Relaxed structures: SnGe2

Films of SnGe2 with (10-11) faces were cut to different thicknesses. Hydrogen caps every broken bond. The in-plane lattice was held at the bulk's, and all atoms relaxed.

The (10-11) surface of SnGe2 (P-3m1), 3.4 Å film, hydrogen-capped, relaxed in PBEsol (GPAW):
12
Lattice="4.2224 0 0 -2.1112 10.9918 0 0 0 17.4369" pbc="T T F"
H 2.111 7.45 6.572
H 2.111 0.027 6.813
H 0 3.509 6.774
Ge 0 3.495 8.335
Sn 2.111 7.436 8.297
Ge 2.111 0.049 8.375
Ge 0 1.168 9.062
Sn 2.111 4.773 9.14
Ge 0 8.714 9.102
H 0 1.19 10.624
H 0 8.7 10.663
H 2.111 4.759 10.865

The (10-11) surface of SnGe2 (P-3m1), 6.9 Å film, hydrogen-capped, relaxed in PBEsol (GPAW):
18
Lattice="4.2224 0 0 -2.1112 10.9918 0 0 0 20.8855" pbc="T T F"
H 2.111 7.487 6.516
H 0 3.374 6.77
H 2.111 0.123 6.895
Sn 2.111 7.45 8.247
Ge 0 3.46 8.334
Ge 2.111 0.061 8.463
Sn 2.111 4.778 9.12
Ge 0 8.697 9.147
Ge 0 1.171 9.219
Ge 0 1.264 11.667
Ge 2.111 4.729 11.738
Sn 0 8.649 11.766
Ge 2.111 2.373 12.423
Sn 0 5.977 12.638
Ge 2.111 9.967 12.552
H 2.111 2.311 13.991
H 2.111 10.052 14.116
H 0 5.939 14.369

The (10-11) surface of SnGe2 (P-3m1), 10.3 Å film, hydrogen-capped, relaxed in PBEsol (GPAW):
24
Lattice="4.2224 0 0 -2.1112 10.9918 0 0 0 24.334" pbc="T T F"
H 2.111 7.43 6.47
H 0 3.293 6.794
H 2.111 0.261 6.95
Sn 2.111 7.436 8.202
Ge 0 3.439 8.354
Ge 2.111 0.095 8.512
Sn 2.111 4.77 9.113
Ge 0 8.701 9.079
Ge 0 1.179 9.314
Ge 2.111 4.721 11.739
Sn 0 8.649 11.699
Ge 0 1.261 11.777
Ge 2.111 2.39 12.557
Sn 0 5.995 12.635
Ge 2.111 9.923 12.595
Ge 2.111 2.472 15.02
Sn 2.111 9.873 15.221
Ge 0 5.942 15.255
Ge 0 3.556 15.822
Ge 2.111 0.213 15.98
Sn 2.111 7.208 16.132
H 0 3.39 17.385
H 2.111 0.359 17.54
H 2.111 7.214 17.864
